Magnetic moments of VIrSb (Pbca)

The starting structure is that of PtSiSb (Pbca), with Si replaced by V, and Pt replaced by Ir.

VASP relaxed the atoms and the lattice in PBE, with PBE PAW potentials (V_pv, Sb, Ir), a 520 eV cutoff, Gaussian smearing of 0.1 eV and 4×4×3 k-points along the computed cell's own vectors. The spins are collinear and spin–orbit coupling is left out, so no moment has an orbital part. An atom's moment is the part within a sphere round it, so the atoms' moments needn't add up to the cell's.

Computing times, on virtual CPUs of a shared Intel Xeon server
Method | k-points | Work | Runs | Total CPU time
PBE (VASP) | 4×4×3 | 1 cell of 24 atoms, relaxed | 5 | 5.6 h
A total includes any relaxation, mostly from another method's geometry, and further runs for band edges, spin states, other properties or references, whose cells and meshes can differ.

The atoms moved far, or the cell changed much in shape, as it relaxed. So its bonds may not be those of the starting structure. The PBE formation energy is against the pure elements, each relaxed by the same method, and has no fitted corrections. In a test on known compounds, such values lay typically 0.05 eV per atom from measured enthalpies, and over 0.18 in one case of ten. It doesn't show whether the crystal is stable against other compounds.

The crystal is orthorhombic (Pbca). Its 24-atom cell in fractional coordinates:
a, b, c = 6.329, 7.254, 9.435 Å; α, β, γ = 90°, 90°, 90°
V 0.9024 0.2476 0.8642
V 0.4024 0.2524 0.1358
V 0.0976 0.7476 0.6358
V 0.5976 0.7524 0.3642
V 0.0976 0.7524 0.1358
V 0.5976 0.7476 0.8642
V 0.9024 0.2524 0.3642
V 0.4024 0.2476 0.6358
Sb 0.1673 0.9524 0.8675
Sb 0.6673 0.5476 0.1325
Sb 0.8327 0.4524 0.6325
Sb 0.3327 0.0476 0.3675
Sb 0.8327 0.0476 0.1325
Sb 0.3327 0.4524 0.8675
Sb 0.1673 0.5476 0.3675
Sb 0.6673 0.9524 0.6325
Ir 0.561 0.1227 0.8943
Ir 0.061 0.3773 0.1057
Ir 0.439 0.6227 0.6057
Ir 0.939 0.8773 0.3943
Ir 0.439 0.8773 0.1057
Ir 0.939 0.6227 0.8943
Ir 0.561 0.3773 0.3943
Ir 0.061 0.1227 0.6057

Spin moments in μB, in the same order of atoms:
PBE: 0.00 0.00 0.00 0.00 0.00 0.00 0.00 0.00 0.00 0.00 0.00 0.00 0.00 0.00 0.00 0.00 0.00 0.00 0.00 0.00 0.00 0.00 0.00 0.00

Net spin moment of the 24-atom cell: PBE gives 0.00 μB
Formation energy: PBE gives −0.046 eV/atom
Volume: PBE gives 18.05 Å³ per atom

In PBE the state given has no atom with a moment of 0.1 μB or more, and no gap or one of under 0.1 eV. Its spins started with sizes of 2.5 μB on V. The crystal was first relaxed from a start with parallel spins, and two other patterns of signs were then tried at that geometry. Both ended with much the same moments as the first. An order that wasn't tried may lie lower. The relaxation kept the symmetry of the atoms and their starting spins. Any distortions of under 0.02 Å were then averaged out.